Relaxed structures: Ru3Pt

Biaxial strain was applied to Ru3Pt in the (0001) plane. Positive strain is tensile. The atoms and the rest of the lattice relaxed, so that the only stress is the imposed one.

Ru3Pt (P-6m2), relaxed in PBEsol (Quantum ESPRESSO):
{"group": "P-6m2", "cell": {"a": 2.707, "c": 17.317}, "sites": [["Pt", "2i", "2/3", "1/3", 0.1277], ["Ru", "1c", "1/3", "2/3", 0], ["Ru", "1d", "1/3", "2/3", 0.5], ["Ru", "2h", "1/3", "2/3", 0.2583], ["Ru", "2i", "2/3", "1/3", 0.3771]]}

Ru3Pt (P-6m2), -0.5% biaxial strain in the (0001) plane, relaxed in PBEsol (Quantum ESPRESSO):
{"group": "P-6m2", "cell": {"a": 2.694, "c": 17.381}, "sites": [["Pt", "2i", "2/3", "1/3", 0.1278], ["Ru", "1c", "1/3", "2/3", 0], ["Ru", "1d", "1/3", "2/3", 0.5], ["Ru", "2h", "1/3", "2/3", 0.2586], ["Ru", "2i", "2/3", "1/3", 0.3772]]}

Ru3Pt (P-6m2), -1% biaxial strain in the (0001) plane, relaxed in PBEsol (Quantum ESPRESSO):
{"group": "P-6m2", "cell": {"a": 2.68, "c": 17.446}, "sites": [["Pt", "2i", "2/3", "1/3", 0.1279], ["Ru", "1c", "1/3", "2/3", 0], ["Ru", "1d", "1/3", "2/3", 0.5], ["Ru", "2h", "1/3", "2/3", 0.2589], ["Ru", "2i", "2/3", "1/3", 0.3773]]}

Ru3Pt (P-6m2), -1.5% biaxial strain in the (0001) plane, relaxed in PBEsol (Quantum ESPRESSO):
{"group": "P-6m2", "cell": {"a": 2.667, "c": 17.512}, "sites": [["Pt", "2i", "2/3", "1/3", 0.1281], ["Ru", "1c", "1/3", "2/3", 0], ["Ru", "1d", "1/3", "2/3", 0.5], ["Ru", "2h", "1/3", "2/3", 0.2592], ["Ru", "2i", "2/3", "1/3", 0.3775]]}

Ru3Pt (P-6m2), -1.5% biaxial strain in the (0001) plane, other dimensions held, relaxed in PBEsol (Quantum ESPRESSO):
{"group": "P-6m2", "cell": {"a": 2.667, "c": 17.317}, "sites": [["Pt", "2i", "2/3", "1/3", 0.1279], ["Ru", "1c", "1/3", "2/3", 0], ["Ru", "1d", "1/3", "2/3", 0.5], ["Ru", "2h", "1/3", "2/3", 0.2585], ["Ru", "2i", "2/3", "1/3", 0.3773]]}
